TiPdGe (P63/mmc)

This crystal was modelled from TiIrGe (P63/mmc) by replacing Ir by Pd.

We optimised the atoms and lattice with plane-wave r2SCAN in our DFT code, keeping the symmetry. For comparison we relaxed it with PBEsol (our DFT code).

Computing times, on virtual CPUs of a shared AMD EPYC server
Method | k-points | One run
r2SCAN (our DFT code) | 10×10×7 | 26 s on 1 CPU
PBEsol (our DFT code) | 10×10×7 | 18 s on 1 CPU
r2SCAN+D3(BJ)+SOC (our DFT code) | 10×10×7 | 65 s on 1 CPU
SCAN+rVV10 (VASP) | 10×10×7 | not given
HSE06 (our DFT code) | 8×8×6 | 39 s on 4 CPUs
One run is the wall time to compute the 6-atom cell from scratch, at fixed geometry with those k-points, plus any analysis of its bands, orbitals and charges, which differs between methods.

The plasma energy is the unscreened one, from the bands' slopes on the Fermi surface, which was sampled on a fine grid of its own, and not on the k-mesh. It is not the plasmon's energy, which is shifted by transitions between bands. Among metals that have been measured, Drude fits to optical data mostly come within 10% of such values for simple and noble metals. They are up to about 40% lower for transition metals and their compounds, and lower still for strongly correlated ones. The mean over directions is a root mean square, and can be far from the value in any one direction: here the values in the basal plane and along c differ by a factor of up to 2.2. The product ρλ of resistivity and mean free path follows from the Fermi surface alone, which was sampled on a fine grid of its own, and not on the k-mesh. It assumes one mean free path λ for all electrons, and gives neither ρ nor λ by itself. The smaller it is, the less resistivity a thin film's or wire's surfaces add. As a guide to real films it is rough: among metals that have been measured, fits to resistivity against thickness match it for some, and are larger for most, at times tenfold. The mean over directions is a harmonic one, and can be far from the value in any one direction: here the values in the basal plane and along c differ by a factor of up to 5.3.

Hexagonal, P63/mmc (No. 194), with a = 4.335 Å, c = 5.627 Å
Ti 2a (0, 0, 0)
Ge 2d (2/3, 1/3, 1/4)
Pd 2c (1/3, 2/3, 1/4)

Method | Formation energy (eV/atom) | Volume per atom (Å³) | Drude plasma energy (mean over directions), in eV | Resistivity times mean free path, ρλ (mean over directions), in 10⁻¹⁶ Ω m²
r2SCAN | −0.621 | 15.26 | 4.87 | 9.07
PBEsol | −0.680 | 14.95 | 4.75 | 9.26

It has no band gap in r2SCAN, and the states at the Fermi level are mainly Ti d. It has none in HSE06 either.

A sample of this composition has been made, with a cell that fits P-62m (Demchyna et al., 2006).

At 0 K, PBEsol finds an imaginary vibration in a supercell of 288 atoms, which may only come from too few k-points.